La2YO3 (P-3m1)

The starting structure is a calculated one from the Open Quantum Materials Database.

The geometry is from r2SCAN (VASP, 520 eV cutoff) under symmetry constraints. Values from PBEsol (Quantum ESPRESSO) and the machine-learned potential SevenNet-0 follow a separate relaxation.

Computing times, on virtual CPUs of a shared Intel Xeon server
Method | k-points | One run
r2SCAN (VASP) | 13×13×4 | not given
PBEsol (Quantum ESPRESSO) | 13×13×4 | 1.9 min on 4 CPUs
SevenNet-0 | n/a | under 1 s on 1 CPU
One run is the wall time to compute the 6-atom cell from scratch, at fixed geometry with those k-points, plus any analysis of its bands, orbitals and charges, which differs between methods.

The density of states is a broadened average over interpolated bands, and can be 20% or more from the value at the Fermi level itself.

data_La2YO3
_symmetry_space_group_name_H-M 'P-3m1'
_symmetry_Int_Tables_number 164
_cell_length_a 3.511
_cell_length_b 3.511
_cell_length_c 8.96
_cell_angle_alpha 90
_cell_angle_beta 90
_cell_angle_gamma 120
loop_
_atom_site_label
_atom_site_fract_x
_atom_site_fract_y
_atom_site_fract_z
O1 0 0 0.5
O2 0.6667 0.3333 0.1318
Y1 0 0 0
La1 0.3333 0.6667 0.3299

At 0 K, PBEsol finds no imaginary vibration at the zone centre.

Property | r2SCAN | PBEsol | SevenNet-0
Formation energy (eV/atom) | −3.143 | −2.987 | −2.858
Volume per atom (Å³) | 15.94 | 15.48 | 16.20
Bulk modulus (GPa) | n/a | 143 | 120
Density of states at E_F (states/eV per atom) | 0.45 | 0.43 | n/a
Shear modulus (GPa) | n/a | 77 | 46
Debye temperature from elasticity (K) | n/a | 429 | 337
Highest phonon at Γ (cm⁻¹) | n/a | 375 | 394

It has no band gap in r2SCAN, and the states at the Fermi level are mainly La d and La f.